Relaxed structures: Hf6PtTe2

Films of Hf6PtTe2 with (10-10) faces were cut to different thicknesses. Each has the bulk's composition, and bare surfaces. Indices refer to the conventional cell of the ordered crystal (P-62m). The in-plane lattice was held at the bulk's, and all atoms relaxed.

Hf6PtTe2 (P-62m), relaxed in PBEsol (VASP):
{"group": "P-62m", "cell": {"a": 7.636, "c": 3.661}, "sites": [["Hf", "3f", 0, 0.5945, 0], ["Hf", "3g", 0, 0.2502, 0.5], ["Pt", "1a", 0, 0, 0], ["Te", "2d", "1/3", "2/3", 0.5]]}

The (10-10) surface of Hf6PtTe2 (P-62m), 6.6 Å film, relaxed in r2SCAN (VASP):
9
Lattice="7.6792 0 0 0 3.7004 0 0 0 18.3629" pbc="T T F"
Hf 2.279 0 6.829
Te 7.619 1.85 6.848
Hf 4.732 1.85 7.459
Pt 4.025 0 9.181
Hf 7.046 0 9.181
Hf 1.905 1.85 9.181
Hf 4.732 1.85 10.904
Hf 2.279 0 11.534
Te 7.619 1.85 11.515

The (10-10) surface of Hf6PtTe2 (P-62m), 6.6 Å film, relaxed in PBEsol (VASP):
9
Lattice="7.6361 0 0 0 3.661 0 0 0 18.3629" pbc="T T F"
Hf 2.268 0 6.846
Te 7.578 1.831 6.872
Hf 4.723 1.831 7.467
Pt 3.987 0 9.181
Hf 6.986 0 9.181
Hf 1.886 1.831 9.181
Hf 4.723 1.831 10.896
Hf 2.268 0 11.516
Te 7.578 1.831 11.491

The (10-10) surface of Hf6PtTe2 (P-62m), 13.2 Å film, relaxed in r2SCAN (VASP):
18
Lattice="7.6792 0 0 0 3.7004 0 0 0 24.9744" pbc="T T F"
Hf 2.178 0 6.767
Te 7.532 1.85 6.879
Hf 4.622 1.85 7.375
Pt 3.98 0 9.096
Hf 7.04 0 9.247
Hf 1.937 1.85 9.171
Hf 4.863 1.85 10.801
Te 0.062 1.85 11.417
Hf 2.342 0 11.848
Hf 6.181 0 13.126
Te 3.902 1.85 13.557
Hf 1.023 1.85 14.174
Hf 3.201 0 15.727
Hf 5.777 1.85 15.803
Pt 0.14 0 15.879
Hf 0.783 1.85 17.599
Te 3.693 1.85 18.095
Hf 6.017 0 18.207

The (10-10) surface of Hf6PtTe2 (P-62m), 13.2 Å film, relaxed in PBEsol (VASP):
18
Lattice="7.6361 0 0 0 3.661 0 0 0 24.9744" pbc="T T F"
Hf 2.186 0 6.8
Te 7.506 1.831 6.916
Hf 4.63 1.831 7.428
Pt 3.944 0 9.137
Hf 1.913 1.831 9.18
Hf 6.978 0 9.252
Hf 4.832 1.831 10.832
Te 0.051 1.831 11.414
Hf 2.324 0 11.838
Hf 6.142 0 13.137
Te 3.869 1.831 13.56
Hf 1.014 1.831 14.142
Hf 3.16 0 15.722
Pt 0.125 0 15.838
Hf 5.731 1.831 15.794
Hf 0.812 1.831 17.546
Te 3.688 1.831 18.058
Hf 6.004 0 18.175

The (10-10) surface of Hf6PtTe2 (P-62m), 19.8 Å film, relaxed in r2SCAN (VASP):
27
Lattice="7.6792 0 0 0 3.7004 0 0 0 31.586" pbc="T T F"
Hf 2.154 0 6.744
Te 7.507 1.85 6.865
Hf 4.594 1.85 7.354
Pt 3.955 0 9.077
Hf 7.014 0 9.231
Hf 1.913 1.85 9.153
Hf 4.835 1.85 10.781
Te 0.043 1.85 11.395
Hf 2.336 0 11.831
Hf 6.15 0 13.091
Te 3.886 1.85 13.569
Hf 1.011 1.85 14.141
Pt 0.046 0 15.793
Hf 3.181 0 15.793
Hf 5.811 1.85 15.793
Hf 1.011 1.85 17.445
Te 3.886 1.85 18.017
Hf 6.15 0 18.495
Hf 2.336 0 19.755
Te 0.043 1.85 20.191
Hf 4.835 1.85 20.805
Hf 7.014 0 22.355
Hf 1.913 1.85 22.433
Pt 3.955 0 22.509
Hf 4.594 1.85 24.232
Te 7.507 1.85 24.721
Hf 2.154 0 24.842

The (10-10) surface of Hf6PtTe2 (P-62m), 19.8 Å film, relaxed in PBEsol (VASP):
27
Lattice="7.6361 0 0 0 3.661 0 0 0 31.586" pbc="T T F"
Hf 2.165 0 6.789
Te 7.483 1.831 6.917
Hf 4.604 1.831 7.418
Pt 3.92 0 9.133
Hf 1.892 1.831 9.177
Hf 6.954 0 9.251
Hf 4.808 1.831 10.826
Te 0.037 1.831 11.41
Hf 2.321 0 11.839
Hf 6.118 0 13.117
Te 3.855 1.831 13.582
Hf 1.001 1.831 14.139
Pt 0.043 0 15.793
Hf 3.145 0 15.793
Hf 5.764 1.831 15.793
Hf 1.001 1.831 17.447
Te 3.855 1.831 18.004
Hf 6.118 0 18.469
Hf 2.321 0 19.747
Te 0.037 1.831 20.176
Hf 4.808 1.831 20.76
Hf 6.954 0 22.335
Hf 1.892 1.831 22.409
Pt 3.92 0 22.453
Hf 4.604 1.831 24.168
Te 7.483 1.831 24.668
Hf 2.165 0 24.797
